Trigonal Nb3Mn5Co3Al from first principles

The starting structure is a calculated one, made by putting other elements into a structure from the Materials Project or the Crystallography Open Database and relaxing it with the learned potential PET-OMat.

We optimised the atoms and lattice with plane-wave r2SCAN in our DFT code, keeping the symmetry. For comparison we relaxed it with the hybrid HSE06 (our DFT code) and PBEsol (our DFT code).

Computing times, on virtual CPUs of a shared AMD EPYC server
Method | k-points | One run
r2SCAN (our DFT code) | 8×8×4 | 91 s on 1 CPU
PBEsol (our DFT code) | 8×8×4 | 39 s on 1 CPU
r2SCAN (our DFT code, second run) | 8×8×4 | 64 s on 1 CPU
OFR2 (VASP) | 8×8×4 | not given
HSE06 (our DFT code) | 8×8×4 | 89 s on 8 CPUs
HSEsol (our DFT code) | 8×8×4 | 89 s on 8 CPUs
One run is the wall time to compute the 12-atom cell from scratch, at fixed geometry with those k-points, plus any analysis of its bands, orbitals and charges, which differs between methods.

The properties listed below are for a state with no moment on Co or Mn. The formation energy's elemental references include antiferromagnetic fcc Mn. HSE06 tends to make a metal's bands too wide and its moments too large, so a GGA is often nearer to measurement. The density of states is a broadened average over interpolated bands, and can be 20% or more from the value at the Fermi level itself.

Trigonal, P3m1 (No. 156), with a = 4.722 Å, c = 7.717 Å
Al 1b (1/3, 2/3, 0.881)
Mn 1c (2/3, 1/3, 0.427), 1c (2/3, 1/3, 0.931), 3d (0.3217, 0.1609, 0.690)
Co 3d (0.0053, 0.5026, 0.184)
Nb 1a (0, 0, 0.000), 1a (0, 0, 0.371), 1b (1/3, 2/3, 0.508)

Property | Method and value
Formation energy (eV/atom) | r2SCAN gives 0.011, PBEsol gives −0.262
Volume per atom (Å³) | r2SCAN gives 12.42, HSE06 gives 12.20, PBEsol gives 12.26
Bulk modulus (GPa) | r2SCAN gives 252, PBEsol gives 256
Density of states within 0.4 eV of E_F (states/eV per atom) | r2SCAN gives 1.14, HSE06 gives 0.68, PBEsol gives 1.20
Shear modulus (GPa) | r2SCAN gives 92, PBEsol gives 99
Debye temperature from elasticity (K) | r2SCAN gives 478, PBEsol gives 493

It has no band gap in r2SCAN, and the states at the Fermi level are mainly Mn d and Co d. It has none in HSE06 or HSEsol either.

At 0 K, PBEsol finds no imaginary vibration at the zone centre.